Relaxed structures: Hg2CrO4

In Hg2CrO4, every Cr atom was replaced by Ti or Mo. Each began in the structure of Hg2CrO4, and the atoms and the lattice relaxed within its symmetry.

Hg2MoO4 (I4/mmm), held on the lattice of Hg2CrO4, relaxed in PBE (Quantum ESPRESSO):
{"group": "I4/mmm", "cell": {"a": 3.566, "c": 14.41}, "sites": [["Hg", "4e", 0, 0, 0.3158], ["Mo", "2a", 0, 0, 0], ["O", "4c", 0, 0.5, 0], ["O", "4e", 0, 0, 0.1361]]}
